Relaxed structures: In3AlN4

One point defect at a time was put into In3AlN4: N vacancy (site 1 of 4); In-on-Al antisite. The perfect cell has 32 atoms. Its lattice was held, and the atoms relaxed.

In3AlN4 (Pmn21), relaxed in r2SCAN+D3(BJ)-ATM:
{"group": "Pmn2_1", "cell": {"a": 3.412, "b": 12.053, "c": 5.464}, "sites": [["Al", "2a", 0, 0.9619, 0.4913], ["In", "2a", 0, 0.2811, 0.9992], ["In", "2a", 0, 0.4547, 0.5008], ["In", "2a", 0, 0.8093, 0.9989], ["N", "2a", 0, 0.2847, 0.392], ["N", "2a", 0, 0.4515, 0.8922], ["N", "2a", 0, 0.8135, 0.3938], ["N", "2a", 0, 0.9782, 0.8519]]}

A neutral N vacancy (site 1 of 4) in In3AlN4 (Pmn21), 32-atom cell, relaxed in r2SCAN:
31
Lattice="3.4183 0 5.4788 -3.4183 0 5.4788 0 -12.0801 0" pbc="T T T"
N 0 -8.625 2.149
N -0.012 -2.268 2.144
In 0.065 -6.557 2.741
Al 0 -0.464 2.683
In -1.709 -3.417 2.762
N 0.001 -0.269 4.657
N 1.709 -3.463 4.822
N -1.709 -9.822 4.9
N 1.709 -9.82 4.89
N -0.019 -6.595 4.895
N -1.709 -3.461 4.916
Al -1.709 -11.621 5.424
Al 1.709 -11.617 5.424
In 0.002 -8.675 5.475
In 3.416 -8.675 5.475
In 1.709 -5.492 5.509
In 0.013 -2.311 5.456
In -1.709 -5.487 5.645
N -1.709 -11.823 7.399
N 1.709 -11.818 7.4
N 0 -8.625 7.627
N 1.709 -5.477 7.645
N 0.012 -2.268 7.623
In -1.709 -3.441 8.146
In -1.709 -9.773 8.203
In 1.709 -9.767 8.216
In -0.065 -6.557 8.219
Al 0 -0.464 8.161
N -0.001 -0.269 10.136
N 0.019 -6.595 10.374
In -0.013 -2.311 10.935

A neutral N vacancy (site 1 of 4) in In3AlN4 (Pmn21), 32-atom cell, relaxed in PBEsol:
31
Lattice="3.4139 0 5.4809 -3.4139 0 5.4809 0 -12.0361 0" pbc="T T T"
N 0.002 -8.589 2.144
N -0.011 -2.269 2.142
In 0.065 -6.527 2.74
Al 0.001 -0.46 2.688
In -1.707 -3.406 2.768
N 0.001 -0.27 4.663
N 1.707 -3.451 4.82
N -1.707 -9.78 4.896
N 1.707 -9.779 4.887
N -0.018 -6.568 4.891
N -1.707 -3.451 4.919
Al -1.707 -11.583 5.429
Al 1.707 -11.579 5.43
In 0.002 -8.642 5.477
In 3.412 -8.642 5.477
In 1.707 -5.472 5.512
In 0.013 -2.307 5.462
In 3.4 -2.307 5.462
In -1.707 -5.472 5.651
N -1.707 -11.779 7.405
N 1.707 -11.775 7.407
N -0.002 -8.589 7.625
N 1.707 -5.456 7.643
N 0.011 -2.269 7.623
In -1.707 -9.733 8.207
In 1.707 -9.725 8.219
In -0.065 -6.527 8.221
In -1.707 -3.437 8.153
Al -0.001 -0.46 8.168
N -0.001 -0.27 10.144
N 0.018 -6.568 10.372

A neutral N vacancy (site 1 of 4) in In3AlN4 (Pmn21), 32-atom cell, relaxed in r2SCAN+D3(BJ)-ATM:
31
Lattice="3.4116 0 5.4635 -3.4116 0 5.4635 0 -12.0532 0" pbc="T T T"
N 0 -8.604 2.144
N -0.011 -2.264 2.138
In 0.068 -6.54 2.733
Al 0.001 -0.463 2.674
In -1.706 -3.41 2.754
N 0.001 -0.267 4.643
N 1.706 -3.456 4.806
N -1.706 -9.8 4.887
N 1.706 -9.798 4.878
N -0.02 -6.578 4.884
N -1.706 -3.452 4.905
Al -1.706 -11.597 5.409
Al 1.706 -11.592 5.409
In 0.014 -2.305 5.439
In 0.002 -8.655 5.458
In 1.706 -5.479 5.496
In -1.706 -5.474 5.635
N -1.706 -11.798 7.377
N 1.706 -11.794 7.379
N 0 -8.604 7.608
N 1.706 -5.466 7.627
N 0.011 -2.264 7.602
In -1.706 -3.441 8.118
Al -0.001 -0.463 8.138
In -1.706 -9.753 8.179
In 1.706 -9.746 8.192
In -0.068 -6.54 8.196
N -0.001 -0.267 10.107
N 0.02 -6.578 10.347
In -0.002 -8.655 10.922
In -0.014 -2.305 10.902

A neutral In-on-Al antisite in In3AlN4 (Pmn21), 32-atom cell, relaxed in r2SCAN:
32
Lattice="3.4183 0 5.4788 -3.4183 0 5.4788 0 -12.0801 0" pbc="T T T"
N -0.025 -8.623 2.134
N -0.001 -2.267 2.142
In -0.006 -6.575 2.736
Al -0.019 -0.488 2.719
In -1.709 -9.745 2.804
N -0.144 -0.364 4.638
N 1.709 -9.641 4.785
N -0.008 -6.594 4.87
N -1.709 -3.481 4.861
N 1.709 -3.436 4.875
N -1.709 -9.824 4.964
Al -1.709 -11.647 5.445
In 1.709 -11.639 5.445
In -0.003 -8.632 5.472
In -1.709 -5.497 5.491
In 1.709 -5.489 5.465
In -3.395 -2.357 5.472
In -0.024 -2.357 5.472
N -1.709 -11.828 7.445
N 1.709 -11.802 7.6
N 0.025 -8.623 7.613
N -1.709 -5.453 7.628
N 1.709 -5.453 7.6
N 0.001 -2.267 7.621
In -1.709 -9.746 8.133
In 0.006 -6.575 8.215
In -1.709 -3.398 8.213
In 1.709 -3.406 8.201
Al 0.019 -0.488 8.198
N 0.144 -0.364 10.116
N 0.008 -6.594 10.349
In 0.003 -8.632 10.951

A neutral In-on-Al antisite in In3AlN4 (Pmn21), 32-atom cell, relaxed in PBEsol:
32
Lattice="3.4139 0 5.4809 -3.4139 0 5.4809 0 -12.0361 0" pbc="T T T"
N -0.025 -8.591 2.132
N 0 -2.265 2.137
In -0.006 -6.549 2.74
Al -0.015 -0.482 2.721
In -1.707 -9.705 2.808
N -0.139 -0.363 4.642
N 1.707 -9.605 4.786
N -0.007 -6.568 4.868
N -1.707 -3.469 4.857
N 1.707 -3.426 4.872
N -1.707 -9.781 4.962
Al -1.707 -11.605 5.452
In 1.707 -11.598 5.454
In -3.412 -8.6 5.477
In -0.002 -8.6 5.477
In -1.707 -5.479 5.494
In 1.707 -5.471 5.47
In -3.391 -2.352 5.475
In -0.023 -2.352 5.475
N -1.707 -11.783 7.449
N 1.707 -11.757 7.605
N 0.025 -8.591 7.613
N -1.707 -5.436 7.626
N 1.707 -5.435 7.6
N 0 -2.265 7.618
In -1.707 -9.707 8.141
In 0.006 -6.549 8.22
In -1.707 -3.388 8.217
In 1.707 -3.394 8.205
Al 0.015 -0.482 8.202
N 0.139 -0.363 10.123
N 0.007 -6.568 10.349

A neutral In-on-Al antisite in In3AlN4 (Pmn21), 32-atom cell, relaxed in r2SCAN+D3(BJ)-ATM:
32
Lattice="3.4116 0 5.4635 -3.4116 0 5.4635 0 -12.0532 0" pbc="T T T"
N -0.026 -8.605 2.129
N -0.001 -2.261 2.136
In -0.006 -6.561 2.728
Al -0.019 -0.486 2.711
In -1.706 -9.725 2.798
N -0.144 -0.362 4.624
N 1.706 -9.621 4.771
N -1.706 -3.473 4.848
N -0.008 -6.579 4.858
N 1.706 -3.427 4.863
N -1.706 -9.803 4.953
Al -1.706 -11.622 5.431
In 1.706 -11.614 5.429
In 1.706 -5.476 5.449
In -0.002 -8.613 5.456
In -1.706 -5.484 5.475
In -3.388 -2.35 5.456
In -0.024 -2.35 5.456
N -1.706 -11.804 7.424
N 1.706 -11.777 7.579
N 0.026 -8.605 7.593
N -1.706 -5.441 7.609
N 1.706 -5.44 7.579
N 0.001 -2.261 7.6
In -1.706 -9.726 8.108
In 0.006 -6.561 8.191
In -1.706 -3.39 8.189
In 1.706 -3.398 8.177
Al 0.019 -0.486 8.175
N 0.144 -0.362 10.088
N 0.008 -6.579 10.321
In 0.002 -8.613 10.92
